Crystal record: VPt2S3Se3 (Cm)

VPt2S3Se3 was derived from SnPt2S3Se3 (Cm; itself made from PtSe2 by substitution) by replacing Sn by V.

How was it computed?
We optimised the atoms and lattice with plane-wave rev-vdW-DF2 in VASP, keeping the symmetry.

Computing times, on virtual CPUs of a shared Intel Xeon server
Method | k-points | One run
rev-vdW-DF2 (VASP) | 9×9×4 | not given
HSE06 (VASP) | 5×5×2 | not given
PBEsol+DMFT (w2dynamics) | 10×10×4 | 13 min on 8 CPUs
One run is the wall time to compute the 9-atom cell from scratch, at fixed geometry with those k-points, plus any analysis of its bands, orbitals and charges, which differs between methods. DMFT's k-points and times are for primitive cells, which can have fewer atoms, and one run covers its bands and all the iterations of its loop.

The formation energy's elemental references include the S8 molecule. The spins were started parallel, and another order may lie lower.

Where are the atoms?
The crystal is monoclinic (Cm). Its primitive cell in JSON:
{"lattice_angstrom": [[6.1071, -1.7867, -0.0101], [6.1071, 1.7867, -0.0101], [-1.9626, 0.0, 8.0167]], "species": ["S", "S", "S", "Se", "Se", "Se", "V", "Pt", "Pt"], "fractional": [[0.7137, 0.7137, 0.6375], [0.3481, 0.3481, 0.9801], [0.6154, 0.6154, 0.0395], [0.0036, 0.0036, 0.6931], [0.0157, 0.0157, 0.2924], [0.3132, 0.3132, 0.368], [0.9751, 0.9751, 0.9681], [0.3518, 0.3518, 0.6865], [0.6633, 0.6633, 0.3349]]}

V has 4 S at 2.38 to 2.45 and 2 Se at 2.38 to 2.60 Å.

What does the calculation predict?
Property | rev-vdW-DF2
Formation energy (eV/atom) | −0.510
Spin moment per atom (μB) | 0.10
Volume per atom (Å³) | 19.43

It has no band gap in rev-vdW-DF2. Dynamical mean-field theory (PBEsol+DMFT in w2dynamics; U = 4.9 eV and J = 0.64 eV on V d; a static U of 3 eV on S p and 3 eV on Se p) describes the paramagnet at 600 K. Such results depend on U and J, and some true Mott insulators stay metals. The paramagnet is a bad metal, in which d electrons of V scatter too strongly to form quasiparticles, so it has no mass enhancement. It has unscreened d moments of up to 1.2 μB.